Relaxed structures: Li2PdIn

In Li2PdIn, every In atom was replaced by Al or Ga. Each began in the structure of Li2PdIn, and the atoms and the lattice relaxed within its symmetry.

Li2PdIn (F-43m), relaxed in LDA (GPAW):
{"group": "F-43m", "cell": {"a": 6.23}, "sites": [["In", "4c", 0.25, 0.25, 0.25], ["Li", "4b", 0, 0, 0.5], ["Li", "4d", 0.25, 0.25, 0.75], ["Pd", "4a", 0, 0, 0]]}

Li2PdAl (F-43m), held on the lattice of Li2PdIn, relaxed in PBEsol (VASP):
{"group": "F-43m", "cell": {"a": 6.31}, "sites": [["Al", "4c", 0.25, 0.25, 0.25], ["Li", "4b", 0, 0, 0.5], ["Li", "4d", 0.25, 0.25, 0.75], ["Pd", "4a", 0, 0, 0]]}

Li2PdAl (F-43m), held on the lattice of Li2PdIn, relaxed in LDA (GPAW):
{"group": "F-43m", "cell": {"a": 6.23}, "sites": [["Al", "4c", 0.25, 0.25, 0.25], ["Li", "4b", 0, 0, 0.5], ["Li", "4d", 0.25, 0.25, 0.75], ["Pd", "4a", 0, 0, 0]]}

Li2PdAl (F-43m), held on the lattice of Li2PdIn, relaxed in r2SCAN (GPAW):
{"group": "F-43m", "cell": {"a": 6.368}, "sites": [["Al", "4c", 0.25, 0.25, 0.25], ["Li", "4b", 0, 0, 0.5], ["Li", "4d", 0.25, 0.25, 0.75], ["Pd", "4a", 0, 0, 0]]}
